Ca2Zn2SeS3 (C2)

Ca2Zn2SeS3 was built from MgZnSe2 (I-42d) by replacing 75% of the Se by S in an ordered pattern, then replacing Mg by Ca.

Structure relaxed by r2SCAN in a DFT program. Also run on that structure: the hybrid HSE06. Relaxed separately: PBEsol.

Computing times, on virtual CPUs of a shared AMD EPYC server
Method | k-points | One run
r2SCAN | 6×6×6 | 1.7 min on 1 CPU
PBEsol | 6×6×6 | 81 s on 1 CPU
r2SCAN+D3(BJ) | 6×6×6 | 46 s on 1 CPU
DSH | 3×3×3 | 58 s on 1 CPU
HSE06 | 3×3×3 | 60 s on 1 CPU
One run is the wall time to compute the 8-atom cell from scratch, at fixed geometry with those k-points, plus any analysis of its bands, orbitals and charges, which differs between methods. One run of DSH leaves out the run for its permittivity. Semilocal runs correct the energies, forces and stresses of HSE06 for a coarse k-mesh, and a single run's time leaves them out.

The cell's proportions changed by 61% as it relaxed. A machine-learned potential finds that this structure, once disturbed, distorts and gains at least 36 meV per atom. The formation energy's elemental references include the S8 molecule. The HSE06 k-mesh is coarse, which can put its gap about 0.05 eV off.

Property | r2SCAN | HSE06 | PBEsol
Band gap (eV) | 2.88 | 3.28 | 2.17
Formation energy (eV/atom) | −1.514 | n/a | −1.308
Volume per atom (Å³) | 23.09 | n/a | 22.14
Mean static permittivity | 13.4 | n/a | 15.6
Harmonic-mean electron mass (m_e) | 0.276 | 0.252 | 0.244
Harmonic-mean hole mass (m_e) | 0.74 | 0.68 | 0.61

In r2SCAN the gap is direct; the valence edge is mainly S p.

At 0 K, r2SCAN finds no imaginary vibration at the zone centre, though PBEsol finds it unstable against strain.

{"space_group": "C2 (No. 5)", "abc_angstrom": [10.55, 6.625, 6.582], "angles": [90, 126.57, 90], "sites": [["Ca", "4c", 0.1375, 0.1129, 0.3787], ["Zn", "4c", 0.369, 0.1303, 0.1117], ["S", "4c", 0.2503, 0.3796, 0.1995], ["S", "2a", 0, 0.8289, 0], ["Se", "2b", 0, 0.4254, 0.5]]}

Ca has 3 S at 2.75 to 2.76 and 1 Se at 2.90 Å; Zn has 3 S at 2.32 to 2.34 and 1 Se at 2.46 Å.